Relaxed structures: LaMoN3

A uniaxial stress strained LaMoN3 along [010]. Positive strain is tensile. Indices refer to the conventional cell of the ordered crystal (Pmc21). The atoms and the rest of the lattice relaxed, so that the only stress is the imposed one.

LaMoN3 (Pmc21), relaxed in r2SCAN:
{"group": "Pmc2_1", "cell": {"a": 3.889, "b": 5.757, "c": 5.98}, "sites": [["La", "2a", 0, 0.2174, 0.9762], ["Mo", "2b", 0.5, 0.2703, 0.4686], ["N", "2a", 0, 0.2469, 0.3883], ["N", "2b", 0.5, 0.0514, 0.6889], ["N", "2b", 0.5, 0.4585, 0.1162]]}

LaMoN3 (Pmc21), relaxed in PBEsol:
{"group": "Pmc2_1", "cell": {"a": 3.933, "b": 5.626, "c": 5.774}, "sites": [["La", "2a", 0, 0.2352, 0.9655], ["Mo", "2b", 0.5, 0.261, 0.462], ["N", "2a", 0, 0.2532, 0.3958], ["N", "2b", 0.5, 0.0421, 0.6969], ["N", "2b", 0.5, 0.4566, 0.1179]]}

LaMoN3 (Pmc21), relaxed in r2SCAN+SOC:
{"group": "Pmc2_1", "cell": {"a": 3.895, "b": 5.75, "c": 5.971}, "sites": [["La", "2a", 0, 0.2191, 0.9754], ["Mo", "2b", 0.5, 0.2693, 0.4682], ["N", "2a", 0, 0.2473, 0.3887], ["N", "2b", 0.5, 0.0503, 0.6892], ["N", "2b", 0.5, 0.4589, 0.1166]]}

LaMoN3 (Pmc21), -1.6% uniaxial strain along [010], relaxed in r2SCAN:
{"group": "Pmc2_1", "cell": {"a": 3.936, "b": 5.663, "c": 5.928}, "sites": [["La", "2a", 0, 0.2299, 0.9724], ["Mo", "2b", 0.5, 0.2637, 0.4667], ["N", "2a", 0, 0.251, 0.3916], ["N", "2b", 0.5, 0.046, 0.6915], ["N", "2b", 0.5, 0.459, 0.1158]]}

LaMoN3 (Pmc21), -1.6% uniaxial strain along [010], relaxed in PBEsol:
{"group": "Pmc2_1", "cell": {"a": 3.964, "b": 5.536, "c": 5.77}, "sites": [["La", "2a", 0, 0.2375, 0.9644], ["Mo", "2b", 0.5, 0.2603, 0.4608], ["N", "2a", 0, 0.2561, 0.3979], ["N", "2b", 0.5, 0.0435, 0.6994], ["N", "2b", 0.5, 0.452, 0.1155]]}

LaMoN3 (Pmc21), -1.6% uniaxial strain along [010], relaxed in r2SCAN+SOC:
{"group": "Pmc2_1", "cell": {"a": 3.937, "b": 5.663, "c": 5.925}, "sites": [["La", "2a", 0, 0.2301, 0.972], ["Mo", "2b", 0.5, 0.2636, 0.4665], ["N", "2a", 0, 0.251, 0.3918], ["N", "2b", 0.5, 0.0458, 0.6916], ["N", "2b", 0.5, 0.459, 0.1161]]}

LaMoN3 (Pmc21), -0.8% uniaxial strain along [010], relaxed in r2SCAN:
{"group": "Pmc2_1", "cell": {"a": 3.914, "b": 5.709, "c": 5.948}, "sites": [["La", "2a", 0, 0.2248, 0.9739], ["Mo", "2b", 0.5, 0.2662, 0.4675], ["N", "2a", 0, 0.2489, 0.3901], ["N", "2b", 0.5, 0.0479, 0.6904], ["N", "2b", 0.5, 0.4594, 0.1162]]}

LaMoN3 (Pmc21), -0.8% uniaxial strain along [010], relaxed in PBEsol:
{"group": "Pmc2_1", "cell": {"a": 3.949, "b": 5.581, "c": 5.771}, "sites": [["La", "2a", 0, 0.2366, 0.9649], ["Mo", "2b", 0.5, 0.2606, 0.4614], ["N", "2a", 0, 0.2548, 0.3969], ["N", "2b", 0.5, 0.0426, 0.6981], ["N", "2b", 0.5, 0.4544, 0.1168]]}

LaMoN3 (Pmc21), -0.8% uniaxial strain along [010], relaxed in r2SCAN+SOC:
{"group": "Pmc2_1", "cell": {"a": 3.916, "b": 5.709, "c": 5.944}, "sites": [["La", "2a", 0, 0.2253, 0.9735], ["Mo", "2b", 0.5, 0.266, 0.4673], ["N", "2a", 0, 0.2491, 0.3903], ["N", "2b", 0.5, 0.0475, 0.6904], ["N", "2b", 0.5, 0.4596, 0.1165]]}

LaMoN3 (Pmc21), +0.8% uniaxial strain along [010], relaxed in r2SCAN:
{"group": "Pmc2_1", "cell": {"a": 3.862, "b": 5.801, "c": 6.023}, "sites": [["La", "2a", 0, 0.2089, 0.9788], ["Mo", "2b", 0.5, 0.2756, 0.4697], ["N", "2a", 0, 0.2455, 0.3865], ["N", "2b", 0.5, 0.0564, 0.6874], ["N", "2b", 0.5, 0.456, 0.1157]]}

LaMoN3 (Pmc21), +0.8% uniaxial strain along [010], relaxed in PBEsol:
{"group": "Pmc2_1", "cell": {"a": 3.917, "b": 5.671, "c": 5.782}, "sites": [["La", "2a", 0, 0.2326, 0.9664], ["Mo", "2b", 0.5, 0.2619, 0.4628], ["N", "2a", 0, 0.2514, 0.3945], ["N", "2b", 0.5, 0.0421, 0.6956], ["N", "2b", 0.5, 0.4584, 0.1189]]}

LaMoN3 (Pmc21), +0.8% uniaxial strain along [010], relaxed in r2SCAN+SOC:
{"group": "Pmc2_1", "cell": {"a": 3.864, "b": 5.802, "c": 6.018}, "sites": [["La", "2a", 0, 0.2095, 0.9784], ["Mo", "2b", 0.5, 0.2752, 0.4695], ["N", "2a", 0, 0.2456, 0.3867], ["N", "2b", 0.5, 0.0558, 0.6875], ["N", "2b", 0.5, 0.4563, 0.116]]}

LaMoN3 (Pmc21), +1.6% uniaxial strain along [010], relaxed in r2SCAN:
{"group": "Pmc2_1", "cell": {"a": 3.833, "b": 5.847, "c": 6.071}, "sites": [["La", "2a", 0, 0.2003, 0.9817], ["Mo", "2b", 0.5, 0.2815, 0.4708], ["N", "2a", 0, 0.2447, 0.3848], ["N", "2b", 0.5, 0.0625, 0.6861], ["N", "2b", 0.5, 0.4525, 0.1147]]}

LaMoN3 (Pmc21), +1.6% uniaxial strain along [010], relaxed in PBEsol:
{"group": "Pmc2_1", "cell": {"a": 3.898, "b": 5.716, "c": 5.796}, "sites": [["La", "2a", 0, 0.2285, 0.9678], ["Mo", "2b", 0.5, 0.2635, 0.4636], ["N", "2a", 0, 0.249, 0.3929], ["N", "2b", 0.5, 0.0427, 0.6941], ["N", "2b", 0.5, 0.4598, 0.1197]]}

LaMoN3 (Pmc21), +1.6% uniaxial strain along [010], relaxed in r2SCAN+SOC:
{"group": "Pmc2_1", "cell": {"a": 3.834, "b": 5.848, "c": 6.067}, "sites": [["La", "2a", 0, 0.2008, 0.9813], ["Mo", "2b", 0.5, 0.2812, 0.4707], ["N", "2a", 0, 0.2448, 0.385], ["N", "2b", 0.5, 0.0619, 0.6861], ["N", "2b", 0.5, 0.4528, 0.115]]}

LaMoN3 (Pmc21), +1.6% uniaxial strain along [010], other dimensions held, relaxed in r2SCAN:
{"group": "Pmc2_1", "cell": {"a": 3.89, "b": 5.847, "c": 5.979}, "sites": [["La", "2a", 0, 0.2076, 0.9781], ["Mo", "2b", 0.5, 0.2766, 0.4693], ["N", "2a", 0, 0.2452, 0.3877], ["N", "2b", 0.5, 0.0582, 0.6883], ["N", "2b", 0.5, 0.4558, 0.1147]]}

LaMoN3 (Pmc21), +1.6% uniaxial strain along [010], other dimensions held, relaxed in PBEsol:
{"group": "Pmc2_1", "cell": {"a": 3.933, "b": 5.716, "c": 5.774}, "sites": [["La", "2a", 0, 0.2309, 0.9672], ["Mo", "2b", 0.5, 0.263, 0.463], ["N", "2a", 0, 0.2506, 0.395], ["N", "2b", 0.5, 0.0437, 0.6954], ["N", "2b", 0.5, 0.4585, 0.1176]]}

LaMoN3 (Pmc21), +1.6% uniaxial strain along [010], other dimensions held, relaxed in r2SCAN+SOC:
{"group": "Pmc2_1", "cell": {"a": 3.891, "b": 5.848, "c": 5.976}, "sites": [["La", "2a", 0, 0.2079, 0.9778], ["Mo", "2b", 0.5, 0.2764, 0.4691], ["N", "2a", 0, 0.2453, 0.3879], ["N", "2b", 0.5, 0.0578, 0.6883], ["N", "2b", 0.5, 0.4559, 0.115]]}
